Computed properties of Na2TlBC2 (P-6m2)

This crystal was built from Li2GaBC2 (P-6m2; itself made from LiBC by substitution) by replacing Li by Na, then replacing Ga by Tl.

Structure relaxed by PBEsol in the program VASP. Relaxed separately: the machine-learned potential PET-MAD-S 1.6.

Computing times, on virtual CPUs of a shared server
Method | k-points | One run
PBEsol (VASP) | 14×14×5 | not given
r2SCAN (GPAW) | 14×14×5 | 1.9 min on 8 CPUs
PET-MAD-S 1.6 | n/a | under 1 s on 1 CPU
One run is the wall time to compute the 6-atom cell from scratch, at fixed geometry with those k-points, plus any analysis of its bands, orbitals and charges, which differs between methods.

A machine-learned potential finds that this structure, once disturbed, distorts and gains at least 566 meV per atom. The density of states is a broadened average over interpolated bands, and can be 20% or more from the value at the Fermi level itself. The formation energy's elemental references include diamond-cubic C.

The crystal is hexagonal (P-6m2). Its primitive cell in POSCAR format:
Na2TlBC2
1.0
3.4647 0 0
-1.7323 3.0005 0
0 0 8.8189
Na B C Tl
2 1 2 1
Direct
0.6667 0.3333 0.7867
0.6667 0.3333 0.2133
0 0 0
0 0 0.5
0.3333 0.6667 0
0.3333 0.6667 0.5

Formation energy (eV/atom): PBEsol gives 1.188, PET-MAD-S 1.6 gives 1.068
Volume per atom (Å³): PBEsol gives 15.28, PET-MAD-S 1.6 gives 15.13
Density of states at E_F (states/eV per atom): PBEsol gives 0.25

It has no band gap in PBEsol.

At 0 K, PET-MAD-S 1.6 finds it unstable against strain. In PBEsol it is unstable against its elements.